Relaxed structures: TaMoN2

Films of TaMoN2 with (10-10) faces were cut to different thicknesses. Each has the bulk's composition, and bare surfaces. The in-plane lattice was held at the bulk's, and all atoms relaxed.

The (10-10) surface of TaMoN2 (P-3m1), 5.0 Å film, relaxed in PBE (Quantum ESPRESSO):
8
Lattice="2.8935 0 0 0 5.786 0 0 0 17.1747" pbc="T T F"
N 0 1.362 6.702
Ta 1.447 2.746 7.349
Mo 1.447 0.008 7.459
N 0 4.28 7.96
N 1.447 1.506 9.214
Mo 0 5.778 9.715
Ta 0 3.04 9.826
N 1.447 4.424 10.473

The (10-10) surface of TaMoN2 (P-3m1), 7.5 Å film, relaxed in PBE (Quantum ESPRESSO):
12
Lattice="2.8935 0 0 0 5.786 0 0 0 19.6795" pbc="T T F"
N 0 1.33 6.699
Ta 1.447 2.718 7.299
Mo 1.447 5.76 7.46
N 0 4.249 8.029
N 1.447 1.462 9.027
Mo 0 0 9.84
Ta 0 2.893 9.84
N 1.447 4.324 10.652
N 0 1.537 11.651
Mo 1.447 0.026 12.219
Ta 1.447 3.068 12.38
N 0 4.456 12.98

The (10-10) surface of TaMoN2 (P-3m1), 10.0 Å film, relaxed in PBE (Quantum ESPRESSO):
16
Lattice="2.8935 0 0 0 5.786 0 0 0 22.1843" pbc="T T F"
N 0 1.329 6.694
Ta 1.447 2.708 7.312
Mo 1.447 5.766 7.496
N 0 4.265 7.983
N 1.447 1.458 9.026
Ta 0 2.898 9.818
Mo 0 5.76 9.782
N 1.447 4.367 10.684
N 0 1.419 11.5
Mo 1.447 0.026 12.403
Ta 1.447 2.888 12.366
N 0 4.328 13.159
N 1.447 1.521 14.201
Mo 0 0.02 14.688
Ta 0 3.078 14.872
N 1.447 4.457 15.491
